Relaxed structures: MnRhNiSn

Biaxial strain was applied to MnRhNiSn in the (111) plane. Positive strain is tensile. The atoms and the rest of the lattice relaxed, so that the only stress is the imposed one.

MnRhNiSn (F-43m), +1% biaxial strain in the (111) plane, spin-polarized, relaxed in PBEsol (GPAW):
{"group": "R3m", "cell": {"a": 4.365, "c": 10.508}, "sites": [["Mn", "3a", 0, 0, 0.0007], ["Ni", "3a", 0, 0, 0.2491], ["Rh", "3a", 0, 0, 0.7508], ["Sn", "3a", 0, 0, 0.4993]]}

MnRhNiSn (F-43m), +2% biaxial strain in the (111) plane, spin-polarized, relaxed in PBEsol (GPAW):
{"group": "R3m", "cell": {"a": 4.408, "c": 10.44}, "sites": [["Mn", "3a", 0, 0, 0.0014], ["Ni", "3a", 0, 0, 0.2484], ["Rh", "3a", 0, 0, 0.7515], ["Sn", "3a", 0, 0, 0.4987]]}

MnRhNiSn (F-43m), +3% biaxial strain in the (111) plane, spin-polarized, relaxed in PBEsol (GPAW):
{"group": "R3m", "cell": {"a": 4.452, "c": 10.38}, "sites": [["Mn", "3a", 0, 0, 0.0019], ["Ni", "3a", 0, 0, 0.2478], ["Rh", "3a", 0, 0, 0.7521], ["Sn", "3a", 0, 0, 0.4982]]}

MnRhNiSn (F-43m), +3% biaxial strain in the (111) plane, other dimensions held, spin-polarized, relaxed in PBEsol (GPAW):
{"group": "R3m", "cell": {"a": 4.452, "c": 10.587}, "sites": [["Mn", "3a", 0, 0, 0.0012], ["Ni", "3a", 0, 0, 0.2485], ["Rh", "3a", 0, 0, 0.7514], ["Sn", "3a", 0, 0, 0.4989]]}
